Relaxed structures: Ag7Al

In Ag7Al, every Ag atom was replaced by Cu or Pd. Each began in the structure of Ag7Al, and the atoms and the lattice relaxed within its symmetry.

Ag7Al (Fm-3m), relaxed in vdW-DF3-opt1 (Quantum ESPRESSO):
{"group": "Fm-3m", "cell": {"a": 8.121}, "sites": [["Ag", "4a", 0, 0, 0], ["Ag", "24d", 0, 0.25, 0.25], ["Al", "4b", 0, 0, 0.5]]}

Ag7Al (Fm-3m), relaxed in AM05 (VASP):
{"group": "Fm-3m", "cell": {"a": 8.072}, "sites": [["Ag", "4a", 0, 0, 0], ["Ag", "24d", 0, 0.25, 0.25], ["Al", "4b", 0, 0, 0.5]]}

Ag7Al (Fm-3m), relaxed in r2SCAN+D3(BJ)-ATM (our DFT code):
{"group": "Fm-3m", "cell": {"a": 8.127}, "sites": [["Ag", "4a", 0, 0, 0], ["Ag", "24d", 0, 0.25, 0.25], ["Al", "4b", 0, 0, 0.5]]}

Cu7Al (Fm-3m), relaxed in vdW-DF3-opt1 (Quantum ESPRESSO):
{"group": "Fm-3m", "cell": {"a": 7.199}, "sites": [["Al", "4b", 0, 0, 0.5], ["Cu", "4a", 0, 0, 0], ["Cu", "24d", 0, 0.25, 0.25]]}

Cu7Al (Fm-3m), relaxed in AM05 (VASP):
{"group": "Fm-3m", "cell": {"a": 7.207}, "sites": [["Al", "4b", 0, 0, 0.5], ["Cu", "4a", 0, 0, 0], ["Cu", "24d", 0, 0.25, 0.25]]}

Cu7Al (Fm-3m), relaxed in r2SCAN+D3(BJ)-ATM (our DFT code):
{"group": "Fm-3m", "cell": {"a": 7.196}, "sites": [["Al", "4b", 0, 0, 0.5], ["Cu", "4a", 0, 0, 0], ["Cu", "24d", 0, 0.25, 0.25]]}

Pd7Al (Fm-3m), relaxed in vdW-DF3-opt1 (Quantum ESPRESSO):
{"group": "Fm-3m", "cell": {"a": 7.765}, "sites": [["Al", "4b", 0, 0, 0.5], ["Pd", "4a", 0, 0, 0], ["Pd", "24d", 0, 0.25, 0.25]]}

Pd7Al (Fm-3m), relaxed in AM05 (VASP):
{"group": "Fm-3m", "cell": {"a": 7.711}, "sites": [["Al", "4b", 0, 0, 0.5], ["Pd", "4a", 0, 0, 0], ["Pd", "24d", 0, 0.25, 0.25]]}

Pd7Al (Fm-3m), relaxed in r2SCAN+D3(BJ)-ATM (our DFT code):
{"group": "Fm-3m", "cell": {"a": 7.756}, "sites": [["Al", "4b", 0, 0, 0.5], ["Pd", "4a", 0, 0, 0], ["Pd", "24d", 0, 0.25, 0.25]]}

Pd7Al (Fm-3m), held on the lattice of Ag7Al, relaxed in r2SCAN (our DFT code):
{"group": "Fm-3m", "cell": {"a": 8.162}, "sites": [["Al", "4b", 0, 0, 0.5], ["Pd", "4a", 0, 0, 0], ["Pd", "24d", 0, 0.25, 0.25]]}

Pd7Al (Fm-3m), held on the lattice of Ag7Al, relaxed in PBEsol (our DFT code):
{"group": "Fm-3m", "cell": {"a": 8.078}, "sites": [["Al", "4b", 0, 0, 0.5], ["Pd", "4a", 0, 0, 0], ["Pd", "24d", 0, 0.25, 0.25]]}

Pd7Al (Fm-3m), held on the lattice of Ag7Al, relaxed in vdW-DF3-opt1 (Quantum ESPRESSO):
{"group": "Fm-3m", "cell": {"a": 8.121}, "sites": [["Al", "4b", 0, 0, 0.5], ["Pd", "4a", 0, 0, 0], ["Pd", "24d", 0, 0.25, 0.25]]}

Pd7Al (Fm-3m), held on the lattice of Ag7Al, relaxed in AM05 (VASP):
{"group": "Fm-3m", "cell": {"a": 8.072}, "sites": [["Al", "4b", 0, 0, 0.5], ["Pd", "4a", 0, 0, 0], ["Pd", "24d", 0, 0.25, 0.25]]}

Pd7Al (Fm-3m), held on the lattice of Ag7Al, relaxed in r2SCAN+D3(BJ)-ATM (our DFT code):
{"group": "Fm-3m", "cell": {"a": 8.126}, "sites": [["Al", "4b", 0, 0, 0.5], ["Pd", "4a", 0, 0, 0], ["Pd", "24d", 0, 0.25, 0.25]]}
